Tetragonal La2Pd3IrGa4 from first principles

La2Pd3IrGa4 was built from La2Pd3IrGe4 (P4mm) by replacing Ge by Ga.

How was it computed?
PBE: plane-wave DFT (VASP), gave the structure
PET-MAD-S 1.6: machine-learned potential, relaxed for itself

Computing times, on virtual CPUs of a shared server
Method | k-points | One run
PBE (VASP) | 7×7×3 | 4.4 min on 2 CPUs
r2SCAN (VASP) | 7×7×3 | 12 min on 2 CPUs
PET-MAD-S 1.6 | n/a | under 1 s on 1 CPU
One run is the wall time to compute the 10-atom cell from scratch, at fixed geometry with those k-points, plus any analysis of its bands, orbitals and charges, which differs between methods.

The density of states is a broadened average over interpolated bands, and can be 20% or more from the value at the Fermi level itself.

Where are the atoms?
data_La2Pd3IrGa4
_symmetry_space_group_name_H-M 'P4mm'
_symmetry_Int_Tables_number 99
_cell_length_a 4.387
_cell_length_b 4.387
_cell_length_c 10.319
_cell_angle_alpha 90
_cell_angle_beta 90
_cell_angle_gamma 90
loop_
_atom_site_label
_atom_site_fract_x
_atom_site_fract_y
_atom_site_fract_z
Ga1 0.5 0.5 0.8721
Ga2 0 0 0.1254
Ga3 0 0.5 0.5027
Pd1 0 0 0.3697
Pd2 0 0.5 0.9999
La1 0.5 0.5 0.2508
La2 0 0 0.7449
Ir1 0.5 0.5 0.632

What is known of its stability?
At 0 K, PET-MAD-S 1.6 finds no imaginary vibration in a supercell of 40 atoms.

What does the calculation predict?
Formation energy (eV/atom): PBE gives −0.796, PET-MAD-S 1.6 gives −0.881
Volume per atom (Å³): PBE gives 19.86, PET-MAD-S 1.6 gives 19.41
Bulk modulus (GPa): PET-MAD-S 1.6 gives 103
Density of states at E_F (states/eV per atom): PBE gives 0.84

It has no band gap in PBE.